Relaxed structures: Mo4S7Se

In Mo4S7Se, one Mo atom in 8 (site 3 of 4) was replaced by Cr, Re or Bi. All runs used one cell of 24 atoms, in which the atoms and the lattice relaxed.

Cr substituting for Mo (site 3 of 4) in Mo4S7Se (Pm), 1 in 8, relaxed in PBE+D3(BJ) (VASP) (doubtful):
24
Lattice="-5.4533 3.1503 0.0041 5.4533 3.1503 -0.0041 0.0095 3.1503 -12.1582" pbc="T T T"
S 1.815 7.876 -10.671
S 1.875 4.725 -10.617
S 4.519 6.249 -10.616
S -0.934 6.352 -10.611
Mo 0.916 3.144 -9.096
Mo -1.823 4.725 -9.096
Cr 3.637 4.725 -9.103
Mo 0.916 6.306 -9.096
S -0.937 3.097 -7.579
S 1.884 4.725 -7.58
S -0.937 6.353 -7.579
S -3.631 4.725 -7.521
S 0.916 3.153 -4.665
S 0.916 6.297 -4.665
S -1.812 4.725 -4.638
S 3.639 4.725 -4.637
Mo -0.889 3.15 -3.092
Mo -3.642 4.725 -3.092
Mo 1.812 4.725 -3.089
Mo -0.889 6.301 -3.092
S 0.917 3.148 -1.526
S -4.537 3.152 -1.522
Se -1.807 1.575 -1.355
Se -1.812 4.725 -1.361

Re substituting for Mo (site 3 of 4) in Mo4S7Se (Pm), 1 in 8, spin-polarized, relaxed in PBE+D3(BJ) (VASP):
24
Lattice="-5.4727 3.1611 0.0019 5.4727 3.1611 -0.0019 0.0046 3.1611 -12.1309" pbc="T T T"
S 1.822 7.903 -10.654
S 1.827 4.742 -10.636
S -0.912 6.33 -10.63
S 4.561 6.315 -10.632
Mo 0.926 3.144 -9.075
Mo -1.843 4.742 -9.077
Re 3.642 4.742 -9.079
Mo 0.926 6.339 -9.075
S -0.916 3.152 -7.521
S -3.644 4.742 -7.499
S 1.834 4.742 -7.518
S -0.916 6.331 -7.521
S 0.917 3.162 -4.656
S 0.917 6.321 -4.656
S -1.822 4.742 -4.629
S 3.649 4.742 -4.627
Mo -0.894 3.161 -3.086
Mo -3.659 4.742 -3.084
Mo 1.814 4.742 -3.085
Mo -0.894 6.322 -3.086
S -4.557 3.162 -1.518
S 0.916 3.16 -1.52
Se -1.819 1.581 -1.352
Se -1.821 4.742 -1.356

Bi substituting for Mo (site 3 of 4) in Mo4S7Se (Pm), 1 in 8, spin-polarized, relaxed in PBE+D3(BJ) (VASP):
24
Lattice="-5.6667 3.2727 -0.0032 5.6667 3.2727 0.0032 -0.0076 3.2727 -11.9597" pbc="T T T"
S -0.851 3.431 -10.562
S 1.699 4.909 -10.565
S -0.851 6.387 -10.562
S 1.883 8.182 -10.447
Mo 0.92 3.314 -8.951
Mo -1.846 4.909 -8.956
Mo 0.92 6.504 -8.951
Bi 3.773 4.909 -8.947
S -3.781 4.909 -7.463
S -0.856 3.434 -7.345
S 1.702 4.909 -7.341
S -0.856 6.384 -7.345
S 0.944 3.269 -4.569
S 0.944 6.549 -4.569
S -1.897 4.909 -4.533
S 3.772 4.909 -4.538
Mo -0.929 3.273 -3.038
Mo -3.802 4.909 -3.034
Mo 1.864 4.909 -3.04
Mo -0.929 6.545 -3.038
S -4.728 3.27 -1.514
S 0.939 3.275 -1.511
Se -1.898 1.636 -1.354
Se -1.893 4.909 -1.346
